Relaxed structures: Sb4Se3Te3

One point defect at a time was put into Sb4Se3Te3: Sb vacancy (next to 2 Se and 4 Te); Te vacancy (6-fold site); Sb interstitial. The perfect cell has 30 atoms. Its lattice was held, and the atoms relaxed.

A neutral Sb interstitial in Sb4Se3Te3 (P-1), 30-atom cell, relaxed in PBE+D3(BJ) (VASP):
31
Lattice="0.7681 4.1436 -7.0911 -9.9406 -2.0718 -0.0579 -0.7681 8.2871 7.0911" pbc="T T T"
Sb -1.3 4.208 -4.955
Se -6.334 2.012 -4.484
Te -9.553 4.168 -3.525
Se -3.334 5.186 -3.237
Sb -3.999 2.708 -2.766
Se -3.088 8.367 -2.64
Sb -7.879 2.015 -2.16
Sb -7.673 6.183 -2.135
Sb -1.614 1.912 -1.34
Sb -1.785 6.325 -1.275
Sb -1.753 10.251 -1.19
Te -6.105 -0.033 -0.859
Te -6.109 4.009 -0.803
Te -6.004 8.253 -0.807
Se -0.117 4.105 0.006
Se -9.878 10.193 0.028
Se -0.025 8.208 0.086
Te -3.753 1.981 0.673
Te -3.926 6.153 0.847
Sb -8.227 8.193 1.224
Te -3.918 10.353 1.174
Sb -8.322 0.006 1.251
Sb -8.298 4.132 1.388
Sb -2.208 4.141 2.135
Sb -2.203 8.191 2.229
Se -6.956 2.028 2.653
Se -6.837 6.072 2.728
Te -10.284 8.172 3.476
Te -0.42 6.12 3.661
Se -3.807 8.04 4.472
Sb -8.451 6.165 4.899
